Relaxed structures: Ti4Si3Ge

One point defect at a time was put into Ti4Si3Ge: Ge vacancy; Si vacancy (next to 2 Ge, 2 Si and 8 Ti). The perfect cell has 32 atoms. Its lattice was held, and the atoms relaxed.

A neutral Ge vacancy in Ti4Si3Ge (Fmmm), 32-atom cell, relaxed in r2SCAN (VASP):
{"group": "Immm", "cell": {"a": 7.584, "b": 8.593, "c": 14.578}, "sites": [["Ge", "2d", 0, 0.5, 0], ["Ge", "4i", 0, 0, 0.2469], ["Si", "2a", 0, 0, 0], ["Si", "2c", 0, 0, 0.5], ["Si", "4j", 0, 0.5, 0.2516], ["Si", "8l", 0, 0.2404, 0.1231], ["Si", "8l", 0, 0.257, 0.3743], ["Ti", "8k", 0.25, 0.25, 0.25], ["Ti", "8m", 0.2401, 0.5, 0.377], ["Ti", "8m", 0.2485, 0.5, 0.1266], ["Ti", "8n", 0.2416, 0.2486, 0.5]]}

A neutral Ge vacancy in Ti4Si3Ge (Fmmm), 32-atom cell, relaxed in PBEsol (GPAW):
{"group": "Immm", "cell": {"a": 7.577, "b": 8.463, "c": 14.485}, "sites": [["Ge", "2d", 0, 0.5, 0], ["Ge", "4i", 0, 0, 0.246], ["Si", "2a", 0, 0, 0], ["Si", "2c", 0, 0, 0.5], ["Si", "4j", 0, 0.5, 0.2494], ["Si", "8l", 0, 0.2429, 0.1233], ["Si", "8l", 0, 0.2533, 0.3746], ["Ti", "8k", 0.25, 0.25, 0.25], ["Ti", "8m", 0.2365, 0.5, 0.3769], ["Ti", "8m", 0.249, 0.5, 0.1258], ["Ti", "8n", 0.2422, 0.2501, 0.5]]}

A neutral Si vacancy (next to 2 Ge, 2 Si and 8 Ti) in Ti4Si3Ge (Fmmm), 32-atom cell, relaxed in r2SCAN (VASP):
{"group": "C2/m", "cell": {"a": 16.922, "b": 7.584, "c": 8.593, "beta": 120.52}, "sites": [["Ge", "4i", 0.1238, 0, 0.3805], ["Ge", "4i", 0.1246, 0.5, 0.871], ["Si", "2a", 0, 0, 0], ["Si", "2b", 0, 0.5, 0], ["Si", "2d", 0, 0.5, 0.5], ["Si", "4i", 0.1246, 0.5, 0.3824], ["Si", "4i", 0.1257, 0, 0.8771], ["Si", "4i", 0.2488, 0.5, 0.7466], ["Si", "4i", 0.2491, 0, 0.7504], ["Ti", "4e", 0.25, 0.25, 0], ["Ti", "4f", 0.25, 0.25, 0.5], ["Ti", "8j", 0.0003, 0.246, 0.7516], ["Ti", "8j", 0.1256, 0.2522, 0.1266], ["Ti", "8j", 0.1261, 0.2454, 0.6268]]}

A neutral Si vacancy (next to 2 Ge, 2 Si and 8 Ti) in Ti4Si3Ge (Fmmm), 32-atom cell, relaxed in PBEsol (GPAW):
{"group": "C2/m", "cell": {"a": 16.776, "b": 7.577, "c": 8.463, "beta": 120.3}, "sites": [["Ge", "4i", 0.1239, 0, 0.3787], ["Ge", "4i", 0.1245, 0.5, 0.87], ["Si", "2a", 0, 0, 0], ["Si", "2b", 0, 0.5, 0], ["Si", "2d", 0, 0.5, 0.5], ["Si", "4i", 0.1243, 0.5, 0.3812], ["Si", "4i", 0.1258, 0, 0.8777], ["Si", "4i", 0.248, 0.5, 0.746], ["Si", "4i", 0.2497, 0.5, 0.249], ["Ti", "4e", 0.25, 0.25, 0], ["Ti", "4f", 0.25, 0.25, 0.5], ["Ti", "8j", 0.0004, 0.2454, 0.7508], ["Ti", "8j", 0.1254, 0.2524, 0.1262], ["Ti", "8j", 0.1256, 0.242, 0.6262]]}
